Crystal record: Sr2YInSe5 (Cmc21)

This crystal was derived from Ba2YInSe5 (Cmc21) by replacing Ba by Sr.

PBEsol: plane-wave DFT (VASP), gave the structure
HSE06@PBE: hybrid DFT (GPAW), at the PBEsol geometry
MACE-MPA-0: machine-learned potential, relaxed for itself
r2SCAN: meta-GGA DFT (VASP), at the PBEsol geometry

Computing times, on virtual CPUs of a shared server
Method | k-points | One run
PBEsol (VASP) | 5×5×2 | not given
r2SCAN (VASP) | 5×5×2 | not given
HSE06@PBE (GPAW) | 3×3×1 | 5.1 min on 6 CPUs
MACE-MPA-0 | n/a | under 1 s on 1 CPU
One run is the wall time to compute the 18-atom cell from scratch, at fixed geometry with those k-points, plus any analysis of its bands, orbitals and charges, which differs between methods.

data_Sr2YInSe5
_symmetry_space_group_name_H-M 'Cmc21'
_symmetry_Int_Tables_number 36
_cell_length_a 4.148
_cell_length_b 18.076
_cell_length_c 12.852
_cell_angle_alpha 90
_cell_angle_beta 90
_cell_angle_gamma 90
loop_
_atom_site_label
_atom_site_fract_x
_atom_site_fract_y
_atom_site_fract_z
Se1 0 0.3644 0.4981
Se2 0 0.2879 0.1635
Se3 0 0.6869 0.362
Se4 0 0.4931 0.26
Se5 0 0.0504 0.5618
Y1 0 0.2123 0.5156
In1 0 0.5461 0.4411
Sr1 0 0.1332 0.8118
Sr2 0 0.1154 0.1791

Sr has 8 Se at 3.13 to 3.54 Å; Y has 6 Se at 2.76 to 2.98 Å; In has 4 Se at 2.52 to 2.74 Å.

Property | Method and value
Band gap (eV) | PBEsol gives 1.26, HSE06@PBE gives 2.17, r2SCAN gives 1.79
Formation energy (eV/atom) | PBEsol gives −1.606, MACE-MPA-0 gives −1.604
Volume per atom (Å³) | PBEsol gives 26.77, MACE-MPA-0 gives 28.44
Bulk modulus (GPa) | MACE-MPA-0 gives 35
Harmonic-mean electron mass (m_e) | PBEsol gives 0.200, r2SCAN gives 0.252
Harmonic-mean hole mass (m_e) | PBEsol gives 0.52, r2SCAN gives 0.61

In PBEsol the gap is direct; the valence edge is mainly Se p; the conduction edge is mainly In s and Se p.

At 0 K, MACE-MPA-0 finds no imaginary vibration in a supercell of 72 atoms.